Relaxed structures: Pt3Al

In Pt3Al, one Al atom in 8 was replaced by Cr or Mo. All runs used one cell of 32 atoms, in which the atoms and the lattice relaxed.

Cr substituting for Al in Pt3Al (Pm-3m), 1 in 8, spin-polarized, relaxed in r2SCAN (VASP):
{"group": "Pm-3m", "cell": {"a": 7.786}, "sites": [["Al", "1b", 0.5, 0.5, 0.5], ["Al", "3c", 0, 0.5, 0.5], ["Al", "3d", 0, 0, 0.5], ["Cr", "1a", 0, 0, 0], ["Pt", "12i", 0, 0.2504, 0.2504], ["Pt", "12j", 0.2503, 0.2503, 0.5]]}

Cr substituting for Al in Pt3Al (Pm-3m), 1 in 8, spin-polarized, relaxed in PBEsol (VASP):
{"group": "Pm-3m", "cell": {"a": 7.743}, "sites": [["Al", "1b", 0.5, 0.5, 0.5], ["Al", "3c", 0, 0.5, 0.5], ["Al", "3d", 0, 0, 0.5], ["Cr", "1a", 0, 0, 0], ["Pt", "12i", 0, 0.2487, 0.2487], ["Pt", "12j", 0.2499, 0.2499, 0.5]]}

Mo substituting for Al in Pt3Al (Pm-3m), 1 in 8, relaxed in r2SCAN (VASP):
{"group": "Pm-3m", "cell": {"a": 7.797}, "sites": [["Al", "1b", 0.5, 0.5, 0.5], ["Al", "3c", 0, 0.5, 0.5], ["Al", "3d", 0, 0, 0.5], ["Mo", "1a", 0, 0, 0], ["Pt", "12i", 0, 0.2482, 0.2482], ["Pt", "12j", 0.2501, 0.2501, 0.5]]}

Mo substituting for Al in Pt3Al (Pm-3m), 1 in 8, relaxed in PBEsol (VASP):
{"group": "Pm-3m", "cell": {"a": 7.759}, "sites": [["Al", "1b", 0.5, 0.5, 0.5], ["Al", "3c", 0, 0.5, 0.5], ["Al", "3d", 0, 0, 0.5], ["Mo", "1a", 0, 0, 0], ["Pt", "12i", 0, 0.248, 0.248], ["Pt", "12j", 0.25, 0.25, 0.5]]}
